Relaxed structures: YSc2N3

In YSc2N3, one Y atom in 5 was replaced by Ca, Zr or Ba. All runs used one cell of 30 atoms, in which the atoms and the lattice relaxed.

Ca substituting for Y in YSc2N3 (C2/m), 1 in 5, relaxed in PBEsol (Quantum ESPRESSO):
{"group": "C2/m", "cell": {"a": 10.761, "b": 9.764, "c": 7.974, "beta": 119.0}, "sites": [["Ca", "2a", 0, 0, 0], ["N", "2c", 0, 0, 0.5], ["N", "4h", 0, 0.3241, 0.5], ["N", "4i", 0.1014, 0.5, 0.9007], ["N", "4i", 0.2018, 0, 0.3054], ["N", "8j", 0.1009, 0.1796, 0.8967], ["N", "8j", 0.1987, 0.3236, 0.2983], ["Sc", "4g", 0, 0.3299, 0], ["Sc", "8j", 0.0989, 0.1676, 0.397], ["Sc", "8j", 0.2013, 0.3323, 0.8008], ["Y", "4i", 0.0999, 0.5, 0.3993], ["Y", "4i", 0.1985, 0, 0.8015]]}

Zr substituting for Y in YSc2N3 (C2/m), 1 in 5, relaxed in PBEsol (Quantum ESPRESSO):
{"group": "C2/m", "cell": {"a": 10.736, "b": 9.702, "c": 7.937, "beta": 119.27}, "sites": [["N", "2c", 0, 0, 0.5], ["N", "4h", 0, 0.3238, 0.5], ["N", "4i", 0.0992, 0.5, 0.8982], ["N", "4i", 0.1936, 0, 0.2886], ["N", "8j", 0.0971, 0.1692, 0.905], ["N", "8j", 0.2006, 0.3238, 0.3003], ["Sc", "4g", 0, 0.3313, 0], ["Sc", "8j", 0.0996, 0.1677, 0.3996], ["Sc", "8j", 0.2009, 0.3327, 0.8004], ["Y", "4i", 0.101, 0.5, 0.4013], ["Y", "4i", 0.2002, 0, 0.8003], ["Zr", "2a", 0, 0, 0]]}

Ba substituting for Y in YSc2N3 (C2/m), 1 in 5, spin-polarized, relaxed in PBEsol (Quantum ESPRESSO):
30
Lattice="-4.928 -2.3044 -4.9983 -4.928 -2.3044 4.9983 -6.5862 4.6408 0" pbc="T T T"
Sc -9.808 0.018 -3.266
Sc -6.56 0.038 -3.273
N -6.674 -2.28 -3.167
N -9.772 2.254 -3.042
N -11.52 0.03 -1.752
N -4.947 -0.012 -1.768
Sc -8.165 -2.267 -1.734
N -8.221 -0.021 -1.747
Sc -11.452 2.337 -1.671
Sc -8.188 2.342 -1.69
N -6.733 -2.341 -0.001
N -10.124 -2.148 -0.001
Y -13.113 0.015 -0.001
Y -6.551 -0.019 -0.001
Y -3.258 0.029 -0.001
Ba -16.304 0.082 -0.001
Y -9.839 0.053 -0.001
N -6.709 2.202 -0.001
N -3.461 2.335 -0.001
N -9.995 2.358 -0.001
Sc -8.165 -2.267 1.733
N -8.221 -0.021 1.746
Sc -11.452 2.337 1.67
Sc -8.188 2.342 1.688
N -11.52 0.03 1.751
N -4.947 -0.012 1.767
N -9.772 2.254 3.041
N -6.674 -2.28 3.166
Sc -9.808 0.018 3.265
Sc -6.56 0.038 3.272
